Relaxed structures: GdCuPb

In GdCuPb, every Gd atom was replaced by Zr or La. Each began in the structure of GdCuPb, and the atoms and the lattice relaxed within its symmetry.

LaCuPb (P63/mmc), unstable to distortion according to a learned potential, relaxed in PBE (VASP):
{"group": "P6_3/mmc", "cell": {"a": 4.697, "c": 8.212}, "sites": [["Cu", "2c", "1/3", "2/3", 0.25], ["La", "2a", 0, 0, 0], ["Pb", "2d", "1/3", "2/3", 0.75]]}

ZrCuPb (P63/mmc), held on the lattice of GdCuPb, relaxed in PBE (VASP):
{"group": "P6_3/mmc", "cell": {"a": 4.643, "c": 7.571}, "sites": [["Cu", "2c", "1/3", "2/3", 0.25], ["Pb", "2d", "1/3", "2/3", 0.75], ["Zr", "2a", 0, 0, 0]]}
